Crystal record: SrZnGa (Imm2)

The starting structure is a calculated one from the Open Quantum Materials Database.

Structure relaxed by r2SCAN in a DFT program. Relaxed separately: the hybrid HSE06.

Computing times, on virtual CPUs of a shared AMD EPYC server
Method | k-points | One run
r2SCAN | 9×9×9 | 2.6 min on 1 CPU
r2SCAN+D3(BJ)+SOC | 9×9×9 | 2.2 min on 2 CPUs
HSE06 | 7×7×7 | 66 s on 6 CPUs
HSE03+SOC | 7×7×7 | 4.1 min on 16 CPUs
One run is the wall time to compute the 6-atom cell from scratch, at fixed geometry with those k-points, plus any analysis of its bands, orbitals and charges, which differs between methods.

The plasma energy is the unscreened one, from the bands' slopes on the Fermi surface, which was sampled on a fine grid of its own, and not on the k-mesh. It is not the plasmon's energy, which is shifted by transitions between bands. Among metals that have been measured, Drude fits to optical data mostly come within 10% of such values for simple and noble metals. They are up to about 40% lower for transition metals and their compounds, and lower still for strongly correlated ones. The mean over directions is a root mean square. The resistivity is only the part that phonons cause in a perfect, ordered crystal, by the Boltzmann equation with harmonic phonons and no thermal expansion. In tests, half of 74 compounds measured 1.1 to 2 times r2SCAN's value, or 1.2 to 2.1 times PBEsol's, in part from their defects. A quarter measured more, carbides often several times as much, and a few about a third less than was computed. The mean over directions is the inverse of the mean conductivity, and is near a polycrystal's value. HSE06 tends to make a metal's bands too wide and its moments too large, so a GGA is often nearer to measurement.

Property | Method and value
Formation energy (eV/atom) | r2SCAN gives −0.427, HSE06 gives −0.382
Volume per atom (Å³) | r2SCAN gives 23.51, HSE06 gives 24.15
Resistivity from phonons at 300 K (mean over directions), in μΩ cm | r2SCAN gives 47.7
Drude plasma energy (mean over directions), in eV | r2SCAN gives 3.40

It has no band gap in r2SCAN. It has none in HSE06 or HSE03+SOC either.

At 0 K, r2SCAN finds no imaginary vibration in a supercell of 162 atoms.

The crystal is orthorhombic (Imm2). Its primitive cell in extended XYZ format, in Å:
6
Lattice="-2.3138 3.8319 3.9775 2.3138 -3.8319 3.9775 2.3138 3.8319 -3.9775" pbc="T T T"
Zn 0 1.581 4.964
Zn 2.314 2.25 0.987
Ga 0 2.385 2.311
Ga 0 5.278 2.311
Sr 0 0 7.938
Sr 2.314 0 3.347